Relaxed structures: WVS3Se

The amount of Cl in WVS3Se was varied, by putting it in place of one Se atom in cells of 54 and 24 atoms. In each cell the atoms and the lattice relaxed.

Cl substituting for Se in WVS3Se (P3m1), 11.1% Cl, spin-polarized, relaxed in PBE+D3(BJ):
{"group": "R3m", "cell": {"a": 9.518, "c": 36.305}, "sites": [["Cl", "3a", 0, 0, 0.044], ["S", "3a", 0, 0, 0.1261], ["S", "3a", 0, 0, 0.4594], ["S", "3a", 0, 0, 0.793], ["S", "9b", 0.111, 0.222, 0.9584], ["S", "9b", 0.111, 0.5555, 0.5387], ["S", "9b", 0.1111, 0.5555, 0.8721], ["S", "9b", 0.1111, 0.5555, 0.2918], ["S", "9b", 0.1111, 0.2222, 0.5387], ["S", "9b", 0.1111, 0.5556, 0.9584], ["S", "18c", 0.0014, 0.3339, 0.1262], ["Se", "3a", 0, 0, 0.374], ["Se", "3a", 0, 0, 0.7081], ["Se", "18c", 0.0003, 0.3336, 0.7077], ["V", "9b", 0.1097, 0.5549, 0.4204], ["V", "9b", 0.1106, 0.5553, 0.7534], ["V", "9b", 0.1108, 0.2216, 0.4199], ["W", "3a", 0, 0, 0.2485], ["W", "3a", 0, 0, 0.5819], ["W", "3a", 0, 0, 0.9151], ["W", "18c", 0, 0.3333, 0.5819]]}

Cl substituting for Se in WVS3Se (P3m1), 25% Cl, relaxed in PBE+D3(BJ):
{"group": "P3m1", "cell": {"a": 6.327, "c": 12.09}, "sites": [["Cl", "1a", 0, 0, 0.1347], ["S", "1a", 0, 0, 0.3757], ["S", "1b", "1/3", "2/3", 0.6157], ["S", "1b", "1/3", "2/3", 0.8754], ["S", "3d", 0.3329, 0.1665, 0.8755], ["S", "3d", 0.3334, 0.1667, 0.6156], ["S", "3d", 0.5, 0.0001, 0.3793], ["Se", "3d", 0.0004, 0.5002, 0.1218], ["V", "1b", "1/3", "2/3", 0.2602], ["V", "3d", 0.344, 0.172, 0.2599], ["W", "1a", 0, 0, 0.7453], ["W", "3d", 0.5, 0.0001, 0.7455]]}
